Computed properties of CoAgCu (Imm2)

The starting structure is that of Cu (Fm-3m), with 1/3 of the Cu replaced by Ag and 1/3 of the Cu replaced by Co in one ordered arrangement.

Structure relaxed by PBEsol in the program VASP. Relaxed separately: the machine-learned potential PET-OMat-S.

Computing times, on virtual CPUs of a shared server
Method | k-points | One run
PBEsol (VASP) | 14×14×14 | 2.7 min on 2 CPUs
PET-OMat-S | n/a | under 1 s on 1 CPU
One run is the wall time to compute the 3-atom cell from scratch, at fixed geometry with those k-points, plus any analysis of its bands, orbitals and charges, which differs between methods.

A machine-learned potential finds that this structure, once disturbed, distorts and gains at least 30 meV per atom. The density of states is a broadened average over interpolated bands, and can be 20% or more from the value at the Fermi level itself. The Fermi velocity is from interpolated bands, which at times puts it 10 to 20% too low. Bulk CoAgCu was computed with parallel spins. At its relaxed geometry under PBEsol, the lower of two antiparallel starts ends within 15 meV per magnetic atom, so the true order is left open.

Property | Method and value
Formation energy (eV/atom) | PBEsol gives 0.357, PET-OMat-S gives 0.337
Spin moment per atom (μB) | PBEsol gives 0.53
Volume per atom (Å³) | PBEsol gives 12.91, PET-OMat-S gives 13.64
Bulk modulus (GPa) | PET-OMat-S gives 124
Density of states at E_F (states/eV per atom) | PBEsol gives 1.38
Mean Fermi velocity (10⁵ m/s) | PBEsol gives 2.3

It has no band gap in PBEsol, and the states at the Fermi level are mainly Co d.

At 0 K, PET-OMat-S finds it unstable, with imaginary vibration in a supercell of 48 atoms (down to 38i cm⁻¹). In PBEsol it is unstable against its elements.

The crystal is orthorhombic (Imm2). Its primitive cell in JSON:
{"lattice_angstrom": [[-2.6259, 0.0, 0.0], [0.0, 3.5831, 0.0], [1.313, -1.7915, -4.1176]], "species": ["Co", "Cu", "Ag"], "fractional": [[0.9892, 0.9892, 0.9784], [0.3442, 0.3442, 0.6884], [0.6666, 0.6666, 0.3333]]}